Relaxed structures: Ti5C2N3

In Ti5C2N3, one Ti atom in 15 (next to 4 C and 2 N) was replaced by V, W or Pb. All runs used one cell of 30 atoms, in which the atoms and the lattice relaxed.

Ti5C2N3 (C2/m), relaxed in PBE (VASP):
{"group": "C2/m", "cell": {"a": 10.035, "b": 3.025, "c": 7.423, "beta": 119.34}, "sites": [["C", "4i", 0.0999, 0, 0.8981], ["N", "2d", 0, 0.5, 0.5], ["N", "4i", 0.1998, 0.5, 0.3035], ["Ti", "2b", 0, 0.5, 0], ["Ti", "4i", 0.0965, 0, 0.3965], ["Ti", "4i", 0.2021, 0.5, 0.8029]]}

V substituting for Ti (next to 4 C and 2 N) in Ti5C2N3 (C2/m), 1 in 15, relaxed in PBE (VASP):
{"group": "C2/m", "cell": {"a": 10.007, "b": 9.043, "c": 7.405, "beta": 119.23}, "sites": [["C", "4i", 0.0999, 0.5, 0.8978], ["C", "8j", 0.0991, 0.165, 0.8992], ["N", "2c", 0, 0, 0.5], ["N", "4h", 0, 0.3331, 0.5], ["N", "4i", 0.1996, 0, 0.3018], ["N", "8j", 0.1996, 0.333, 0.3031], ["Ti", "4g", 0, 0.3321, 0], ["Ti", "4i", 0.0961, 0.5, 0.3959], ["Ti", "4i", 0.2013, 0, 0.8031], ["Ti", "8j", 0.0965, 0.1656, 0.3952], ["Ti", "8j", 0.2029, 0.3331, 0.8041], ["V", "2a", 0, 0, 0]]}

V substituting for Ti (next to 4 C and 2 N) in Ti5C2N3 (C2/m), 1 in 15, relaxed in r2SCAN (VASP):
{"group": "C2/m", "cell": {"a": 9.989, "b": 9.026, "c": 7.393, "beta": 119.23}, "sites": [["C", "4i", 0.0998, 0.5, 0.8975], ["C", "8j", 0.0991, 0.1651, 0.899], ["N", "2c", 0, 0, 0.5], ["N", "4h", 0, 0.3332, 0.5], ["N", "4i", 0.2001, 0, 0.3028], ["N", "8j", 0.1996, 0.3329, 0.3035], ["Ti", "4g", 0, 0.332, 0], ["Ti", "4i", 0.096, 0.5, 0.3957], ["Ti", "4i", 0.2013, 0, 0.8033], ["Ti", "8j", 0.0962, 0.1655, 0.3946], ["Ti", "8j", 0.2032, 0.3332, 0.8045], ["V", "2a", 0, 0, 0]]}

W substituting for Ti (next to 4 C and 2 N) in Ti5C2N3 (C2/m), 1 in 15, relaxed in PBE (VASP):
{"group": "C2/m", "cell": {"a": 10.045, "b": 9.076, "c": 7.432, "beta": 119.38}, "sites": [["C", "4i", 0.0997, 0.5, 0.8977], ["C", "8j", 0.1, 0.1671, 0.8976], ["N", "2c", 0, 0, 0.5], ["N", "4h", 0, 0.3332, 0.5], ["N", "4i", 0.201, 0, 0.3045], ["N", "8j", 0.1996, 0.3329, 0.3032], ["Ti", "4g", 0, 0.3335, 0], ["Ti", "4i", 0.0963, 0.5, 0.3968], ["Ti", "4i", 0.2019, 0, 0.8021], ["Ti", "8j", 0.0968, 0.167, 0.398], ["Ti", "8j", 0.2013, 0.3321, 0.8043], ["W", "2a", 0, 0, 0]]}

W substituting for Ti (next to 4 C and 2 N) in Ti5C2N3 (C2/m), 1 in 15, relaxed in r2SCAN (VASP):
{"group": "C2/m", "cell": {"a": 10.024, "b": 9.058, "c": 7.42, "beta": 119.37}, "sites": [["C", "4i", 0.0995, 0.5, 0.8974], ["C", "8j", 0.1, 0.1672, 0.8973], ["N", "2c", 0, 0, 0.5], ["N", "4h", 0, 0.3332, 0.5], ["N", "4i", 0.2015, 0, 0.3054], ["N", "8j", 0.1997, 0.3329, 0.3035], ["Ti", "4g", 0, 0.3333, 0], ["Ti", "4i", 0.0962, 0.5, 0.3967], ["Ti", "4i", 0.2018, 0, 0.8022], ["Ti", "8j", 0.0966, 0.1669, 0.3975], ["Ti", "8j", 0.2016, 0.3321, 0.8048], ["W", "2a", 0, 0, 0]]}

Pb substituting for Ti (next to 4 C and 2 N) in Ti5C2N3 (C2/m), 1 in 15, relaxed in PBE (VASP):
{"group": "C2/m", "cell": {"a": 10.152, "b": 9.192, "c": 7.518, "beta": 119.35}, "sites": [["C", "4i", 0.1023, 0.5, 0.9015], ["C", "8j", 0.1033, 0.1739, 0.8905], ["N", "2c", 0, 0, 0.5], ["N", "4h", 0, 0.3336, 0.5], ["N", "4i", 0.2116, 0, 0.3255], ["N", "8j", 0.1986, 0.3326, 0.302], ["Pb", "2a", 0, 0, 0], ["Ti", "4g", 0, 0.3375, 0], ["Ti", "4i", 0.0928, 0.5, 0.392], ["Ti", "4i", 0.2048, 0, 0.7988], ["Ti", "8j", 0.0995, 0.1704, 0.4063], ["Ti", "8j", 0.1991, 0.3341, 0.7999]]}

Pb substituting for Ti (next to 4 C and 2 N) in Ti5C2N3 (C2/m), 1 in 15, relaxed in r2SCAN (VASP):
{"group": "C2/m", "cell": {"a": 10.129, "b": 9.17, "c": 7.499, "beta": 119.34}, "sites": [["C", "4i", 0.102, 0.5, 0.9011], ["C", "8j", 0.103, 0.1735, 0.8908], ["N", "2c", 0, 0, 0.5], ["N", "4h", 0, 0.3334, 0.5], ["N", "4i", 0.2112, 0, 0.3246], ["N", "8j", 0.1989, 0.3327, 0.3025], ["Pb", "2a", 0, 0, 0], ["Ti", "4g", 0, 0.3373, 0], ["Ti", "4i", 0.0928, 0.5, 0.3921], ["Ti", "4i", 0.2048, 0, 0.7999], ["Ti", "8j", 0.0994, 0.17, 0.4062], ["Ti", "8j", 0.1991, 0.3341, 0.8001]]}
